Magnetic moments of TbCo4Ga (P6/mmm)

The starting structure is Materials Project mp-1208354.

VASP relaxed the atoms and the lattice in PBE, with PBE PAW potentials (Co, Ga_d, Tb_3), a 520 eV cutoff, Gaussian smearing of 0.1 eV and 4×4×7 k-points along the computed cell's own vectors. The spins are collinear and spin–orbit coupling is left out, so no moment has an orbital part. An atom's moment is the part within a sphere round it, so the atoms' moments needn't add up to the cell's. In a test, such moments on V to Ni lay typically 0.2 to 0.4 μB from measured ordered moments. In a test, a search of spin orders like the one below ended with antiparallel spins for three in four known antiferromagnets, and with parallel ones for seven in eight ferromagnets.

Computing times, on virtual CPUs of a shared server
Method | k-points | Work | Runs | Total CPU time
PBE (VASP) | 4×4×7 | 1 cell of 18 atoms, relaxed | 4 | 5.7 h
A total includes any relaxation, mostly from another method's geometry, and further runs for band edges, spin states, other properties or references, whose cells and meshes can differ.

The 4f electrons of Tb are frozen in the core, as in Tb³⁺, so no computed moment includes theirs. By Hund's rules the free ion has 9 μB, from spin and orbit together, and a crystal's field can lower that. The PBE formation energy is against the pure elements, each relaxed by the same method, and has no fitted corrections. In a test on known compounds, such values lay typically 0.05 eV per atom from measured enthalpies, and over 0.18 in one case of ten. It doesn't show whether the crystal is stable against other compounds.

Net spin moment of the 18-atom cell, without the 4f electrons of Tb: PBE gives 12.83 μB
Formation energy: PBE gives −0.256 eV/atom
Volume: PBE gives 14.21 Å³ per atom

In PBE the state given has parallel spins, and no gap or one of under 0.1 eV. Its spins started with sizes of 2.5 μB on Co. The crystal was first relaxed from a start with parallel spins, and two other patterns of signs were then tried at that geometry. The first state is the one given. The nearest other had antiparallel spins that don't cancel, with a net moment of 1.20 μB for this cell, and lay 97 meV per atom of Co above it. An order that wasn't tried may lie lower. The relaxation kept the symmetry of the atoms and their starting spins. Any distortions of under 0.02 Å were then averaged out.

The crystal is hexagonal (P6/mmm). Its 18-atom cell in fractional coordinates:
a, b, c = 8.584, 8.584, 4.007 Å; α, β, γ = 90°, 90°, 120°
Co 0 0.6743 0
Co 0 0.3257 0
Co 0.3257 0.3257 0
Co 0.6743 0.6743 0
Co 0.6743 0 0
Co 0.3257 0 0
Co 0.321 0.1605 0.5
Co 0.679 0.8395 0.5
Co 0.8395 0.1605 0.5
Co 0.1605 0.8395 0.5
Co 0.8395 0.679 0.5
Co 0.1605 0.321 0.5
Ga 0 0.5 0.5
Ga 0.5 0.5 0.5
Ga 0.5 0 0.5
Tb 0.6667 0.3333 0
Tb 0.3333 0.6667 0
Tb 0 0 0

Spin moments in μB, without the 4f electrons of Tb, in the same order of atoms:
PBE: 1.15 1.15 1.15 1.15 1.15 1.15 1.22 1.22 1.22 1.22 1.22 1.22 −0.06 −0.06 −0.06 −0.23 −0.23 −0.25